Relaxed structures: SiGe

The amount of N in strained SiGe was varied, by putting it in place of one Ge atom in cells of 36, 16 and 8 atoms. In each cell the atoms and the lattice normal to the strained plane relaxed.

N substituting for Ge in SiGe (C2/m), under -1% of biaxial strain in the (11-20) plane ({110} on the underlying cubic axes), 5.56% N, relaxed in PBEsol (VASP) (doubtful):
36
Lattice="5.5912 3.1693 5.8016 -5.5912 -3.1693 5.8016 8.958 -6.3338 0" pbc="T T T"
Ge 6.634 -3.577 1.948
Si 2.249 -0.395 1.919
Si 6.689 -5.951 1.951
Ge 2.293 -2.756 2.063
Si 10.09 -3.562 3.849
Ge 7.819 -6.741 3.88
Ge 3.323 -5.833 3.916
Si -1.142 -2.776 3.863
Si 5.533 -2.773 3.907
Ge 5.594 -0.4 3.859
Ge 1.198 0.313 3.936
Si 3.295 -3.381 4.215
Si 4.451 -6.741 5.802
Si 6.661 -5.952 5.802
Si -0.033 -5.939 5.802
Ge -0.044 -3.57 5.802
Ge 6.718 -3.567 5.802
Ge 13.344 -3.613 5.802
Ge -4.491 -2.787 5.802
Ge 9.018 -2.751 5.802
N 2.675 -2.617 5.802
Si 2.388 -0.771 5.802
Si 8.951 -0.368 5.802
Si 4.456 0.333 5.802
Si 3.295 -3.381 7.388
Ge 7.819 -6.741 7.723
Ge 3.323 -5.833 7.688
Si -1.142 -2.776 7.741
Si 5.533 -2.773 7.696
Ge 5.594 -0.4 7.744
Ge 1.198 0.313 7.667
Si 10.09 -3.562 7.755
Ge 2.293 -2.756 9.54
Si 6.689 -5.951 9.653
Ge 6.634 -3.577 9.655
Si 2.249 -0.395 9.684

N substituting for Ge in SiGe (C2/m), under -1% of biaxial strain in the (11-20) plane ({110} on the underlying cubic axes), 12.5% N, spin-polarized, relaxed in PBEsol (VASP):
16
Lattice="-4.4689 -6.337 0 6.7134 0.0016 3.7721 -6.7134 -0.0016 3.7721" pbc="T T T"
Si 2.146 -0.225 1.565
Ge -4.394 -2.692 1.833
Si -6.798 -5.934 1.945
Ge 0.048 -3.57 1.893
Ge -3.256 -5.928 3.772
N -9.699 -5.8 3.772
Si 3.457 -3.952 3.772
Si -3.35 -3.565 3.772
Si -7.899 -2.87 3.772
Si -1.158 -2.776 3.772
Ge 5.229 -0.552 3.772
Ge -1.078 -0.411 3.772
Si -6.798 -5.934 5.599
Ge 0.048 -3.57 5.651
Ge -4.394 -2.692 5.711
Si 2.146 -0.225 5.98

N substituting for Ge in SiGe (C2/m), under -1% of biaxial strain in the (11-20) plane ({110} on the underlying cubic axes), 25% N, relaxed in PBEsol (VASP) (doubtful):
8
Lattice="0.1111 -0.0578 3.8197 -2.2445 6.3354 -0.1646 -5.6467 -3.1404 -2.0269" pbc="T T T"
N -5.636 0.552 -0.453
Si -5.518 2.406 -0.278
Si -3.294 3.453 -0.207
Ge -1.218 -0.488 0
Ge -1.888 2.852 1.683
Ge -6.585 3.462 1.703
Si -2.232 0.436 1.931
Si -4.567 -0.238 2.028
